Relaxed structures: KAlMo2O8

Biaxial strain was applied to KAlMo2O8 in the (0001) plane. Positive strain is tensile. Indices refer to the conventional cell of the ordered crystal (P-3m1). The atoms and the rest of the lattice relaxed, so that the only stress is the imposed one.

KAlMo2O8 (P-3m1), -2.4% biaxial strain in the (0001) plane, relaxed in PBE (VASP):
{"group": "P-3m1", "cell": {"a": 5.474, "c": 7.504}, "sites": [["Al", "1a", 0, 0, 0], ["K", "1b", 0, 0, 0.5], ["Mo", "2d", "1/3", "2/3", 0.7675], ["O", "2d", "1/3", "2/3", 0.5356], ["O", "6i", 0.1566, 0.3132, 0.8461]]}

KAlMo2O8 (P-3m1), -1.2% biaxial strain in the (0001) plane, relaxed in PBE (VASP):
{"group": "P-3m1", "cell": {"a": 5.541, "c": 7.412}, "sites": [["Al", "1a", 0, 0, 0], ["K", "1b", 0, 0, 0.5], ["Mo", "2d", "1/3", "2/3", 0.7692], ["O", "2d", "1/3", "2/3", 0.5348], ["O", "6i", 0.1574, 0.3147, 0.8461]]}

KAlMo2O8 (P-3m1), +1.2% biaxial strain in the (0001) plane, relaxed in PBE (VASP):
{"group": "P-3m1", "cell": {"a": 5.676, "c": 7.256}, "sites": [["Al", "1a", 0, 0, 0], ["K", "1b", 0, 0, 0.5], ["Mo", "2d", "1/3", "2/3", 0.7728], ["O", "2d", "1/3", "2/3", 0.5342], ["O", "6i", 0.159, 0.3179, 0.8466]]}

KAlMo2O8 (P-3m1), +2.4% biaxial strain in the (0001) plane, relaxed in PBE (VASP):
{"group": "P-3m1", "cell": {"a": 5.743, "c": 7.189}, "sites": [["Al", "1a", 0, 0, 0], ["K", "1b", 0, 0, 0.5], ["Mo", "2d", "1/3", "2/3", 0.7748], ["O", "2d", "1/3", "2/3", 0.5344], ["O", "6i", 0.1599, 0.3197, 0.847]]}

KAlMo2O8 (P-3m1), +2.4% biaxial strain in the (0001) plane, other dimensions held, relaxed in PBE (VASP):
{"group": "P-3m1", "cell": {"a": 5.743, "c": 7.331}, "sites": [["Al", "1a", 0, 0, 0], ["K", "1b", 0, 0, 0.5], ["Mo", "2d", "1/3", "2/3", 0.7788], ["O", "2d", "1/3", "2/3", 0.5429], ["O", "6i", 0.1599, 0.3197, 0.8497]]}
